Relaxed structures: Zr3TiSe2Te6

Biaxial strain was applied to Zr3TiSe2Te6 in the (001) plane. Positive strain is tensile. Indices refer to the conventional cell of the ordered crystal (P2/m). The atoms and the rest of the lattice relaxed, so that the only stress is the imposed one.

Zr3TiSe2Te6 (P2/m), relaxed in rVV10:
{"group": "P2/m", "cell": {"a": 9.472, "b": 3.916, "c": 9.514, "beta": 91.5}, "sites": [["Se", "2m", 0.0425, 0, 0.7149], ["Te", "2m", 0.4671, 0, 0.7928], ["Te", "2n", 0.223, 0.5, 0.0539], ["Te", "2n", 0.2884, 0.5, 0.4457], ["Ti", "1g", 0.5, 0, 0.5], ["Zr", "1a", 0, 0, 0], ["Zr", "2n", 0.2387, 0.5, 0.7442]]}

Zr3TiSe2Te6 (P2/m), relaxed in HSE06+D3(BJ):
{"group": "P2/m", "cell": {"a": 9.092, "b": 3.783, "c": 9.117, "beta": 92.47}, "sites": [["Se", "2m", 0.0348, 0, 0.708], ["Te", "2m", 0.4706, 0, 0.7975], ["Te", "2n", 0.2284, 0.5, 0.0582], ["Te", "2n", 0.2846, 0.5, 0.4397], ["Ti", "1g", 0.5, 0, 0.5], ["Zr", "1a", 0, 0, 0], ["Zr", "2n", 0.2374, 0.5, 0.7437]]}

Zr3TiSe2Te6 (P2/m), -1% biaxial strain in the (001) plane, relaxed in r2SCAN+D3(BJ):
{"group": "P2/m", "cell": {"a": 9.327, "b": 3.844, "c": 9.531, "beta": 90.96}, "sites": [["Se", "2m", 0.0425, 0, 0.7189], ["Te", "2m", 0.4684, 0, 0.7889], ["Te", "2n", 0.2241, 0.5, 0.0496], ["Te", "2n", 0.288, 0.5, 0.4485], ["Ti", "1g", 0.5, 0, 0.5], ["Zr", "1a", 0, 0, 0], ["Zr", "2n", 0.2397, 0.5, 0.744]]}

Zr3TiSe2Te6 (P2/m), -1% biaxial strain in the (001) plane, relaxed in rVV10:
{"group": "P2/m", "cell": {"a": 9.378, "b": 3.876, "c": 9.585, "beta": 91.45}, "sites": [["Se", "2m", 0.0384, 0, 0.7161], ["Te", "2m", 0.4692, 0, 0.7906], ["Te", "2n", 0.2264, 0.5, 0.0516], ["Te", "2n", 0.285, 0.5, 0.4466], ["Ti", "1g", 0.5, 0, 0.5], ["Zr", "1a", 0, 0, 0], ["Zr", "2n", 0.2377, 0.5, 0.7437]]}

Zr3TiSe2Te6 (P2/m), -1% biaxial strain in the (001) plane, relaxed in HSE06+D3(BJ):
{"group": "P2/m", "cell": {"a": 9.0, "b": 3.745, "c": 9.151, "beta": 92.36}, "sites": [["Se", "2m", 0.0312, 0, 0.7086], ["Te", "2m", 0.4725, 0, 0.7964], ["Te", "2n", 0.2313, 0.5, 0.0569], ["Te", "2n", 0.2817, 0.5, 0.44], ["Ti", "1g", 0.5, 0, 0.5], ["Zr", "1a", 0, 0, 0], ["Zr", "2n", 0.2368, 0.5, 0.7434]]}

Zr3TiSe2Te6 (P2/m), +1% biaxial strain in the (001) plane, relaxed in r2SCAN+D3(BJ):
{"group": "P2/m", "cell": {"a": 9.428, "b": 3.922, "c": 9.515, "beta": 90.67}, "sites": [["Se", "2m", 0.2824, 0, 0.9487], ["Te", "2m", 0.2079, 0, 0.5354], ["Te", "2n", 0.0537, 0.5, 0.2173], ["Te", "2n", 0.448, 0.5, 0.2946], ["Ti", "1g", 0.5, 0, 0.5], ["Zr", "1a", 0, 0, 0], ["Zr", "2n", 0.2542, 0.5, 0.7581]]}

Zr3TiSe2Te6 (P2/m), +1% biaxial strain in the (001) plane, relaxed in rVV10:
{"group": "P2/m", "cell": {"a": 9.458, "b": 3.955, "c": 9.567, "beta": 91.4}, "sites": [["Se", "2m", 0.2859, 0, 0.9532], ["Te", "2m", 0.2055, 0, 0.5349], ["Te", "2n", 0.0559, 0.5, 0.2197], ["Te", "2n", 0.4452, 0.5, 0.2918], ["Ti", "1g", 0.5, 0, 0.5], ["Zr", "1a", 0, 0, 0], ["Zr", "2n", 0.2551, 0.5, 0.7603]]}

Zr3TiSe2Te6 (P2/m), +1% biaxial strain in the (001) plane, relaxed in HSE06+D3(BJ):
{"group": "P2/m", "cell": {"a": 9.086, "b": 3.821, "c": 9.182, "beta": 92.53}, "sites": [["Se", "2m", 0.2921, 0, 0.961], ["Te", "2m", 0.2013, 0, 0.5309], ["Te", "2n", 0.0595, 0.5, 0.2256], ["Te", "2n", 0.4398, 0.5, 0.2876], ["Ti", "1g", 0.5, 0, 0.5], ["Zr", "1a", 0, 0, 0], ["Zr", "2n", 0.2555, 0.5, 0.7614]]}

Zr3TiSe2Te6 (P2/m), +2% biaxial strain in the (001) plane, relaxed in r2SCAN+D3(BJ):
{"group": "P2/m", "cell": {"a": 9.395, "b": 3.96, "c": 9.61, "beta": 90.34}, "sites": [["Se", "2m", 0.2824, 0, 0.9441], ["Te", "2m", 0.2068, 0, 0.5372], ["Te", "2n", 0.0552, 0.5, 0.2139], ["Te", "2n", 0.4483, 0.5, 0.2979], ["Ti", "1g", 0.5, 0, 0.5], ["Zr", "1a", 0, 0, 0], ["Zr", "2n", 0.2532, 0.5, 0.7569]]}

Zr3TiSe2Te6 (P2/m), +2% biaxial strain in the (001) plane, relaxed in rVV10:
{"group": "P2/m", "cell": {"a": 9.413, "b": 3.994, "c": 9.661, "beta": 91.19}, "sites": [["Se", "2m", 0.2862, 0, 0.9488], ["Te", "2m", 0.2041, 0, 0.5368], ["Te", "2n", 0.0576, 0.5, 0.2164], ["Te", "2n", 0.4451, 0.5, 0.2951], ["Ti", "1g", 0.5, 0, 0.5], ["Zr", "1a", 0, 0, 0], ["Zr", "2n", 0.2543, 0.5, 0.7592]]}

Zr3TiSe2Te6 (P2/m), +2% biaxial strain in the (001) plane, relaxed in HSE06+D3(BJ):
{"group": "P2/m", "cell": {"a": 9.066, "b": 3.859, "c": 9.272, "beta": 92.41}, "sites": [["Se", "2m", 0.2919, 0, 0.9568], ["Te", "2m", 0.2005, 0, 0.5324], ["Te", "2n", 0.0605, 0.5, 0.2226], ["Te", "2n", 0.4403, 0.5, 0.2907], ["Ti", "1g", 0.5, 0, 0.5], ["Zr", "1a", 0, 0, 0], ["Zr", "2n", 0.2548, 0.5, 0.7604]]}

Zr3TiSe2Te6 (P2/m), +2% biaxial strain in the (001) plane, other dimensions held, relaxed in r2SCAN+D3(BJ):
{"group": "P2/m", "cell": {"a": 9.469, "b": 3.96, "c": 9.609, "beta": 90.92}, "sites": [["Se", "2m", 0.2806, 0, 0.9453], ["Te", "2m", 0.2086, 0, 0.5368], ["Te", "2n", 0.0534, 0.5, 0.2149], ["Te", "2n", 0.4496, 0.5, 0.2969], ["Ti", "1g", 0.5, 0, 0.5], ["Zr", "1a", 0, 0, 0], ["Zr", "2n", 0.2535, 0.5, 0.7574]]}

Zr3TiSe2Te6 (P2/m), +2% biaxial strain in the (001) plane, other dimensions held, relaxed in rVV10:
{"group": "P2/m", "cell": {"a": 9.513, "b": 3.994, "c": 9.662, "beta": 91.53}, "sites": [["Se", "2m", 0.2837, 0, 0.9496], ["Te", "2m", 0.2064, 0, 0.5361], ["Te", "2n", 0.0553, 0.5, 0.2173], ["Te", "2n", 0.447, 0.5, 0.2942], ["Ti", "1g", 0.5, 0, 0.5], ["Zr", "1a", 0, 0, 0], ["Zr", "2n", 0.2545, 0.5, 0.7594]]}

Zr3TiSe2Te6 (P2/m), +2% biaxial strain in the (001) plane, other dimensions held, relaxed in HSE06+D3(BJ):
{"group": "P2/m", "cell": {"a": 9.115, "b": 3.859, "c": 9.273, "beta": 92.51}, "sites": [["Se", "2m", 0.2905, 0, 0.9568], ["Te", "2m", 0.2019, 0, 0.5321], ["Te", "2n", 0.0596, 0.5, 0.2229], ["Te", "2n", 0.4412, 0.5, 0.2903], ["Ti", "1g", 0.5, 0, 0.5], ["Zr", "1a", 0, 0, 0], ["Zr", "2n", 0.2547, 0.5, 0.7602]]}
